Relaxed structures: Ir3Rh5Co8

The amount of Cu in Ir3Rh5Co8 was varied, by putting it in place of one Co atom (site 8 of 8) in cells of 48 and 16 atoms. In each cell the atoms and the lattice relaxed.

Cu substituting for Co (site 8 of 8) in Ir3Rh5Co8 (P3m1), 4.17% Cu, spin-polarized, relaxed in r2SCAN:
{"group": "P31m", "cell": {"a": 4.577, "c": 33.44}, "sites": [["Co", "1a", 0, 0, 0.1774], ["Co", "2b", "1/3", "2/3", 0.1773], ["Co", "2b", "1/3", "2/3", 0.9487], ["Co", "3c", 0, 0.3224, 0.0048], ["Co", "3c", 0, 0.3329, 0.1204], ["Co", "3c", 0, 0.6618, 0.0621], ["Co", "3c", 0, 0.6666, 0.563], ["Co", "3c", 0, 0.6667, 0.3031], ["Co", "3c", 0, 0.6684, 0.8217], ["Cu", "1a", 0, 0, 0.9451], ["Ir", "1a", 0, 0, 0.4332], ["Ir", "2b", "1/3", "2/3", 0.4332], ["Ir", "3c", 0, 0.3333, 0.3651], ["Ir", "3c", 0, 0.3338, 0.7598], ["Rh", "1a", 0, 0, 0.6922], ["Rh", "2b", "1/3", "2/3", 0.6922], ["Rh", "3c", 0, 0.3333, 0.2408], ["Rh", "3c", 0, 0.3333, 0.5014], ["Rh", "3c", 0, 0.3333, 0.6242], ["Rh", "3c", 0, 0.3383, 0.8834]]}

Cu substituting for Co (site 8 of 8) in Ir3Rh5Co8 (P3m1), 4.17% Cu, spin-polarized, relaxed in PBEsol:
{"group": "P31m", "cell": {"a": 4.545, "c": 33.161}, "sites": [["Co", "1a", 0, 0, 0.1775], ["Co", "2b", "1/3", "2/3", 0.1776], ["Co", "2b", "1/3", "2/3", 0.9472], ["Co", "3c", 0, 0.3335, 0.1206], ["Co", "3c", 0, 0.3455, 0.0052], ["Co", "3c", 0, 0.6666, 0.3032], ["Co", "3c", 0, 0.6667, 0.563], ["Co", "3c", 0, 0.6676, 0.8213], ["Co", "3c", 0, 0.6686, 0.0623], ["Cu", "1a", 0, 0, 0.9467], ["Ir", "1a", 0, 0, 0.4332], ["Ir", "2b", "1/3", "2/3", 0.4332], ["Ir", "3c", 0, 0.3333, 0.3649], ["Ir", "3c", 0, 0.3336, 0.7597], ["Rh", "1a", 0, 0, 0.6922], ["Rh", "2b", "1/3", "2/3", 0.6922], ["Rh", "3c", 0, 0.3333, 0.2407], ["Rh", "3c", 0, 0.3333, 0.6244], ["Rh", "3c", 0, 0.3333, 0.5013], ["Rh", "3c", 0, 0.3368, 0.8832]]}

Cu substituting for Co (site 8 of 8) in Ir3Rh5Co8 (P3m1), 12.5% Cu, spin-polarized, relaxed in r2SCAN:
16
Lattice="2.6417 0 0 -1.3209 2.2878 0 0 0 33.5471" pbc="T T T"
Co 0 0 0.229
Co 0 1.525 2.104
Co 0 0 4.08
Co 1.321 0.763 5.979
Rh 0 0 8.103
Co 0 1.525 10.187
Ir 0 0 12.257
Ir 1.321 0.763 14.535
Rh 0 0 16.816
Co 0 1.525 18.877
Rh 0 0 20.923
Rh 1.321 0.763 23.202
Ir 0 0 25.46
Co 0 1.525 27.533
Rh 0 0 29.575
Cu 1.321 0.763 31.743

Cu substituting for Co (site 8 of 8) in Ir3Rh5Co8 (P3m1), 12.5% Cu, spin-polarized, relaxed in PBEsol:
16
Lattice="2.6257 0 0 -1.3129 2.2739 0 0 0 33.2255" pbc="T T T"
Co 0 0 0.231
Co 0 1.516 2.091
Co 0 0 4.038
Co 1.313 0.758 5.921
Rh 0 0 8.013
Co 0 1.516 10.088
Ir 0 0 12.133
Ir 1.313 0.758 14.394
Rh 0 0 16.655
Co 0 1.516 18.698
Rh 0 0 20.732
Rh 1.313 0.758 22.98
Ir 0 0 25.218
Co 0 1.516 27.263
Rh 0 0 29.291
Cu 1.313 0.758 31.444
